Computed properties of La5Bi4Sb (Immm)

La5Bi4Sb was built from La5As4Sb (Immm) by replacing As by Bi.

r2SCAN: meta-GGA DFT (VASP), gave the structure
PBEsol: plane-wave DFT (VASP), relaxed for itself
PET-OMat-S: machine-learned potential, relaxed for itself
TPSS: meta-GGA DFT (VASP), at the r2SCAN geometry

Computing times, on virtual CPUs of a shared Intel Xeon server
Method | k-points | One run
r2SCAN (VASP) | 7×7×7 | 3.6 min on 16 CPUs
PBEsol (VASP) | 7×7×7 | 3.1 min on 12 CPUs
MS-PBEl (VASP) | 7×7×7 | 7.9 min on 8 CPUs
TPSS (VASP) | 7×7×7 | 44 min on 8 CPUs
PET-OMat-S | n/a | under 1 s on 1 CPU
One run is the wall time to compute the 10-atom cell from scratch, at fixed geometry with those k-points, plus any analysis of its bands, orbitals and charges, which differs between methods.

The density of states is a broadened average over interpolated bands, and can be 20% or more from the value at the Fermi level itself.

Orthorhombic, Immm (No. 71), with a = 4.695 Å, b = 6.637 Å, c = 23.464 Å
Bi 4j (1/2, 0, 0.0999), 4j (0, 1/2, 0.1993)
Sb 2d (0, 1/2, 0)
La 2a (0, 0, 0), 4i (0, 0, 0.2003), 4i (0, 0, 0.4017)

At 0 K, PET-OMat-S finds no imaginary vibration in a supercell of 40 atoms.

Method | Formation energy (eV/atom) | Volume per atom (Å³) | Bulk modulus (GPa) | Density of states at E_F (states/eV per atom)
r2SCAN | −1.366 | 36.56 | n/a | 0.08
PBEsol | −1.101 | 34.86 | n/a | 0.15
PET-OMat-S | −1.078 | 36.59 | 47 | n/a
TPSS | n/a | n/a | n/a | 0.14

It has no band gap in r2SCAN, and the states at the Fermi level are mainly Bi p and La d.